Relaxed structures: VMn3Te8

One point defect at a time was put into a sheet of VMn3Te8: V-on-Te antisite (next to 3 Mn); V-on-Mn antisite. The perfect cell has 36 atoms. Its lattice was held, and the atoms relaxed.

A sheet of VMn3Te8, spin-polarized, relaxed in r2SCAN:
36
Lattice="0 13.1998 0 -11.4314 -6.5999 0 0 0 16.1694" pbc="T T F"
Te -7.621 -4.4 6.521
Te -9.521 -1.097 6.494
Te -5.72 -1.097 6.494
Te -1.901 -1.097 6.494
Te -7.621 2.195 6.494
Te -3.81 2.2 6.521
Te 0 2.195 6.494
Te -9.531 5.503 6.494
Te -5.711 5.503 6.494
Te -1.91 5.503 6.494
Te -3.81 8.794 6.494
Te 0 8.8 6.521
Mn -9.526 -5.5 8.085
Mn -7.621 -2.2 8.085
V -3.81 -2.2 8.085
Mn -9.526 1.1 8.085
Mn -5.716 1.1 8.085
Mn -1.905 1.1 8.085
V -7.621 4.4 8.085
Mn -3.81 4.4 8.085
V 0 4.4 8.085
Mn -5.716 7.7 8.085
Mn -1.905 7.7 8.085
Mn 0 11 8.085
Te -7.621 0 9.648
Te 0 0 9.648
Te -3.81 6.6 9.648
Te -9.521 -3.303 9.675
Te -5.72 -3.303 9.675
Te -3.81 0.005 9.675
Te -9.531 3.297 9.675
Te -5.711 3.297 9.675
Te -1.91 3.297 9.675
Te -7.621 6.605 9.675
Te 0 6.605 9.675
Te -1.901 9.897 9.675

A sheet of VMn3Te8, spin-polarized, relaxed in PBEsol:
36
Lattice="0 12.5604 0 -10.8777 -6.2802 0 0 0 16.1694" pbc="T T F"
Te -7.252 -4.187 6.5
Te -9.035 -1.03 6.472
Te -5.468 -1.03 6.472
Te -1.783 -1.03 6.472
Te -7.252 2.059 6.472
Te -3.626 2.093 6.5
Te 0 2.059 6.472
Te -9.094 5.251 6.472
Te -5.409 5.251 6.472
Te -1.843 5.251 6.472
Te -3.626 8.339 6.472
Te 0 8.374 6.5
Mn -9.065 -5.234 8.085
Mn -7.252 -2.093 8.085
V -3.626 -2.093 8.085
Mn -9.065 1.047 8.085
Mn -5.439 1.047 8.085
Mn -1.813 1.047 8.085
V -7.252 4.187 8.085
Mn -3.626 4.187 8.085
V 0 4.187 8.085
Mn -5.439 7.327 8.085
Mn -1.813 7.327 8.085
Mn 0 10.467 8.085
Te -9.035 -3.157 9.698
Te -5.468 -3.157 9.698
Te -7.252 0 9.67
Te -3.626 0.034 9.698
Te 0 0 9.67
Te -9.094 3.123 9.698
Te -5.409 3.123 9.698
Te -1.843 3.123 9.698
Te -7.252 6.314 9.698
Te -3.626 6.28 9.67
Te 0 6.314 9.698
Te -1.783 9.403 9.698

A neutral V-on-Te antisite (next to 3 Mn) in a sheet of VMn3Te8, 36-atom cell, spin-polarized, relaxed in r2SCAN:
36
Lattice="0 13.1998 0 -11.4314 -6.5999 0 0 0 16.1694" pbc="T T F"
Te -7.287 -4.207 6.308
Te -4.145 2.393 6.308
Te 0 8.414 6.308
Te -9.515 -1.152 6.595
Te -5.676 -1.064 6.595
Te -1.846 -1.066 6.607
Te 0 2.132 6.607
Te -7.672 2.216 6.595
Te -1.917 5.447 6.595
Te -9.585 5.534 6.607
Te -5.755 5.536 6.595
Te -3.759 8.816 6.595
Mn -9.059 -5.23 7.881
Mn -2.372 1.369 7.881
Mn 0 10.461 7.881
Mn -7.551 -2.201 8.152
V -3.766 -2.174 8.203
Mn -9.562 1.04 8.152
Mn -5.75 1.161 8.152
V 0 4.348 8.203
V -7.666 4.426 8.203
Mn -3.88 4.399 8.152
Mn -1.87 7.64 8.152
Mn -5.682 7.761 8.152
V 0 0 8.363
Te -9.474 -3.368 9.743
Te -7.621 0 9.7
Te -3.778 0.079 9.743
Te -1.958 3.232 9.743
Te -9.611 3.288 9.743
Te -3.81 6.6 9.7
Te -7.653 6.679 9.743
Te -1.82 9.888 9.743
Te -5.66 -3.268 9.782
Te -5.771 3.332 9.782
Te 0 6.536 9.782

A neutral V-on-Te antisite (next to 3 Mn) in a sheet of VMn3Te8, 36-atom cell, spin-polarized, relaxed in PBEsol (doubtful):
36
Lattice="0 12.5604 0 -10.8777 -6.2802 0 0 0 16.1694" pbc="T T F"
Te -7.081 -4.088 6.403
Te -3.796 2.192 6.403
Te 0 8.177 6.403
Te -1.781 -1.028 6.493
Te 0 2.056 6.493
Te -9.097 5.252 6.493
Te -9.048 -1.038 6.551
Te -5.454 -1.037 6.551
Te -7.253 2.075 6.551
Te -5.423 5.244 6.551
Te -1.829 5.242 6.551
Te -3.625 8.355 6.551
Mn -8.879 -5.126 8.002
Mn -1.998 1.154 8.002
Mn 0 10.253 8.002
Mn -7.243 -2.113 8.144
Mn -9.086 1.049 8.144
Mn -5.426 1.064 8.144
Mn -3.634 4.167 8.144
Mn -5.452 7.344 8.144
Mn -1.792 7.33 8.144
V -3.546 -2.047 8.162
V 0 4.094 8.162
V -7.332 4.233 8.162
V 0 0 8.482
Te -5.43 -3.135 9.744
Te -7.252 0 9.713
Te -5.448 3.145 9.744
Te -3.626 6.28 9.713
Te 0 6.27 9.744
Te -9.022 -3.229 9.76
Te -3.57 0.082 9.76
Te -9.164 3.147 9.76
Te -1.856 3.051 9.76
Te -7.308 6.362 9.76
Te -1.714 9.428 9.76

A neutral V-on-Mn antisite in a sheet of VMn3Te8, 36-atom cell, spin-polarized, relaxed in r2SCAN:
36
Lattice="0 13.1998 0 -11.4314 -6.5999 0 0 0 16.1694" pbc="T T F"
Te -9.476 -1.061 6.402
Te -5.766 -1.061 6.402
Te -11.408 -4.42 6.507
Te -1.974 -1.117 6.55
Te -7.621 2.195 6.475
Te -3.783 2.221 6.519
Te -9.557 5.495 6.506
Te -5.685 5.495 6.506
Te -1.837 5.483 6.55
Te -7.621 8.739 6.51
Te -3.834 8.779 6.507
Te -0.028 8.821 6.519
V -11.21 -2.2 8.085
V -7.621 -2.2 8.085
V -4.032 -2.2 8.085
Mn -9.524 1.107 8.062
Mn -5.718 1.107 8.062
Mn -1.905 1.1 8.085
V -7.621 4.4 8.085
Mn -3.777 4.4 8.085
Mn -9.524 7.692 8.107
Mn -5.718 7.692 8.107
Mn -1.905 7.7 8.085
Mn -0.033 11 8.085
Te -1.837 3.317 9.62
Te -1.974 9.917 9.62
Te -11.408 0.02 9.662
Te -3.834 0.02 9.662
Te -7.621 0.061 9.66
Te -9.557 3.305 9.663
Te -5.685 3.305 9.663
Te -7.621 6.605 9.695
Te -3.783 6.579 9.65
Te -0.028 13.179 9.65
Te -9.476 -3.339 9.768
Te -5.766 9.861 9.768

A neutral V-on-Mn antisite in a sheet of VMn3Te8, 36-atom cell, spin-polarized, relaxed in PBEsol:
36
Lattice="0 12.5604 0 -10.8777 -6.2802 0 0 0 16.1694" pbc="T T F"
Te -9.019 -0.998 6.363
Te -5.484 -0.998 6.363
Te -10.876 -4.218 6.477
Te -7.252 2.07 6.465
Te -3.606 2.108 6.498
Te -1.789 5.211 6.542
Te -9.087 5.279 6.476
Te -5.416 5.279 6.476
Te -7.252 8.321 6.477
Te -3.627 8.342 6.477
Te -0.02 8.388 6.498
Te -1.837 11.491 6.542
Mn -9.072 -5.213 8.103
V -10.655 -2.093 8.085
V -7.252 -2.093 8.085
V -3.848 -2.093 8.085
Mn -9.072 1.026 8.066
Mn -5.432 1.026 8.066
Mn -1.813 1.047 8.085
Mn -10.851 4.187 8.085
V -7.252 4.187 8.085
Mn -3.652 4.187 8.085
Mn -5.432 7.347 8.103
Mn -1.813 7.327 8.085
Te -1.789 3.163 9.627
Te -1.837 9.443 9.627
Te -10.876 0.032 9.692
Te -3.627 0.032 9.692
Te -7.252 0.053 9.692
Te -9.087 3.094 9.693
Te -5.416 3.094 9.693
Te -7.252 6.303 9.704
Te -3.606 6.266 9.671
Te -0.02 12.546 9.671
Te -9.019 -3.188 9.806
Te -5.484 9.372 9.806
